Relaxed structures: Au3Sn2Sb2

Films of Au3Sn2Sb2 with (110) faces were cut to different thicknesses. Each has the bulk's composition, and bare surfaces. Indices refer to the conventional cell of the ordered crystal (C2/m). The in-plane lattice was held at the bulk's, and all atoms relaxed.

Au3Sn2Sb2 (C2/m), relaxed in r2SCAN (VASP):
{"group": "C2/m", "cell": {"a": 12.87, "b": 4.399, "c": 7.238, "beta": 123.42}, "sites": [["Au", "2a", 0, 0, 0], ["Au", "4i", 0.2251, 0.5, 0.7127], ["Sb", "4i", 0.1054, 0, 0.465], ["Sn", "4i", 0.1404, 0.5, 0.9931]]}

The (110) surface of Au3Sn2Sb2 (C2/m), 4.0 Å film, relaxed in PBEsol (our DFT code):
7
Lattice="6.727 0.0026 0 -2.9824 6.1448 0 0 0 15.9388" pbc="T T F"
Sn 1.267 1.313 6.574
Sb -0.716 3.456 7.164
Au 3.316 2.63 7.892
Au 5.312 0.87 7.969
Au -2.4 5.252 8.047
Sb 1.631 4.426 8.775
Sn 2.631 0.424 9.365

The (110) surface of Au3Sn2Sb2 (C2/m), 4.0 Å film, relaxed in r2SCAN (VASP):
7
Lattice="6.791 -0.0115 0 -3.0236 6.1902 0 0 0 15.9388" pbc="T T F"
Sn 1.329 1.341 6.55
Sb -0.722 3.466 7.16
Au 5.361 0.864 7.969
Au 3.338 2.634 7.962
Au -2.431 5.296 7.977
Sb 1.63 4.464 8.779
Sn 2.602 0.398 9.389

The (110) surface of Au3Sn2Sb2 (C2/m), 8.1 Å film, relaxed in PBEsol (our DFT code):
14
Lattice="6.727 0.0026 0 -2.9824 6.1448 0 0 0 19.9786" pbc="T T F"
Sn 0.915 0.162 6.832
Au 2.94 1.969 7.217
Sb -1.48 3.497 7.574
Sb 1.473 4.095 7.881
Au 5.195 0.564 7.961
Au -2.438 5.285 9.53
Sn 2.857 0.749 9.763
Sn -0.374 1.855 10.216
Au 1.939 3.463 10.449
Au 4.015 2.043 12.018
Sb -1.972 4.654 12.098
Sb 0.981 5.252 12.405
Au 6.27 0.637 12.761
Sn 1.568 2.442 13.147

The (110) surface of Au3Sn2Sb2 (C2/m), 12.1 Å film, relaxed in PBEsol (our DFT code):
21
Lattice="6.727 0.0026 0 -2.9824 6.1448 0 0 0 24.0185" pbc="T T F"
Sn 0.876 0.556 6.627
Au 2.915 2.315 7.216
Sb -1.384 3.711 7.345
Au 5.213 0.939 7.972
Sb 1.467 4.339 8.185
Au -2.488 5.433 9.187
Sn 2.77 0.842 9.532
Sn -0.452 1.619 10.505
Au 1.779 3.26 10.708
Sb 4.243 4.507 11.677
Au 3.898 1.737 12.009
Sb 0.57 5.111 12.341
Au 6.016 0.213 13.311
Sn 1.521 1.852 13.514
Sn 5.025 2.631 14.486
Au 0.574 4.183 14.832
Sb 3.347 5.28 15.834
Au 2.583 2.534 16.047
Sb -0.529 5.905 16.674
Au 4.88 1.159 16.803
Sn 0.193 2.915 17.391

The (110) surface of Au3Sn2Sb2 (C2/m), 12.1 Å film, relaxed in r2SCAN (VASP):
21
Lattice="6.791 -0.0115 0 -3.0236 6.1902 0 0 0 24.0185" pbc="T T F"
Sn 0.86 0.507 6.588
Au 2.932 2.323 7.112
Sb -1.392 3.727 7.292
Au 5.247 0.909 7.992
Sb 1.457 4.337 8.084
Au -2.394 5.473 9.161
Sn 2.777 1.019 9.51
Sn -0.463 1.451 10.595
Au 1.591 3.332 10.655
Sb 4.357 4.509 11.655
Au 3.931 1.74 12.009
Sb 0.482 5.16 12.364
Au 6.271 0.147 13.363
Sn 1.535 2.04 13.423
Sn 5.085 2.461 14.508
Au 0.442 4.208 14.857
Sb 3.382 5.333 15.935
Au 2.615 2.57 16.027
Sb -0.56 5.954 16.726
Au 4.93 1.157 16.907
Sn 0.212 2.984 17.43
